Crystal record: TiIrPt2 (P4/mmm)

The starting structure is a calculated one from the Alexandria database (agm002322049).

Method
Our DFT code relaxed the cell in r2SCAN, with our DFT code's soft PAW datasets, plane waves to 500 eV, Gaussian smearing of 0.1 eV. A copy was also relaxed with PBEsol (our DFT code).

Computing times, on virtual CPUs of a shared Intel Xeon server
Method | k-points | One run
r2SCAN (our DFT code) | 9×9×9 | 26 s on 1 CPU
PBEsol (our DFT code) | 9×9×9 | 31 s on 1 CPU
r2SCAN+SOC (VASP) | 9×9×9 | not given
rMS-RPBEl (VASP) | 9×9×9 | not given
SCAN (VASP) | 9×9×9 | not given
HSE06 (our DFT code) | 7×7×7 | 64 s on 2 CPUs
HSE12s (our DFT code) | 7×7×7 | 70 s on 2 CPUs
PBEsol+DMFT (w2dynamics) | 14×14×14 | not given
One run is the wall time to compute the 4-atom cell from scratch, at fixed geometry with those k-points, plus any analysis of its bands, orbitals and charges, which differs between methods. DMFT's k-points and times are for primitive cells, which can have fewer atoms, and one run covers its bands and all the iterations of its loop.

The plasma energy is the unscreened one, from the bands' slopes on the Fermi surface, which was sampled on a fine grid of its own, and not on the k-mesh. It is not the plasmon's energy, which is shifted by transitions between bands. Among metals that have been measured, Drude fits to optical data mostly come within 10% of such values for simple and noble metals. They are up to about 40% lower for transition metals and their compounds, and lower still for strongly correlated ones. The mean over directions is a root mean square. Spin-orbit coupling can matter with Ir and Pt: in tests on metals with 5d elements, it lowered the plasma energy by 5% typically and 17% at most. The resistivity is only the part that phonons cause in a perfect, ordered crystal, by the Boltzmann equation with harmonic phonons and no thermal expansion. In tests, half of 74 compounds measured 1.1 to 2 times r2SCAN's value, or 1.2 to 2.1 times PBEsol's, in part from their defects. A quarter measured more, carbides often several times as much, and a few about a third less than was computed. Spin-orbit coupling is left out, and can matter with Ir or Pt: in tests with Ta, W, Re, Ir and Pt, leaving it out put the resistivity 4 to 36% low. The mean over directions is the inverse of the mean conductivity, and is near a polycrystal's value.

Structure
The crystal is tetragonal (P4/mmm). Its primitive cell in fractional coordinates:
a, b, c = 3.861, 3.861, 3.953 Å; α, β, γ = 90°, 90°, 90°
Ti 0 0 0
Ir 0.5 0.5 0
Pt 0 0.5 0.5
Pt 0.5 0 0.5

Properties
Property | r2SCAN | PBEsol
Formation energy (eV/atom) | −0.865 | −0.826
Volume per atom (Å³) | 14.73 | 14.51
Resistivity from phonons at 300 K (mean over directions), in μΩ cm | 19.9 | 17.5
Drude plasma energy (mean over directions), in eV | 4.63 | 4.66

It has no band gap in r2SCAN, and the states at the Fermi level are mainly Pt d and Ir d. It has none in HSE06 or HSE12s either. Dynamical mean-field theory (PBEsol+DMFT in w2dynamics; U = 3.7 eV and J = 0.57 eV on Ti d) describes the paramagnet at 600 K. Such results depend on U and J. The paramagnet is a Fermi liquid. It has a mass enhancement of 1.0 and no large unscreened d moment.

Stability
At 0 K, r2SCAN finds no imaginary vibration in a supercell of 192 atoms.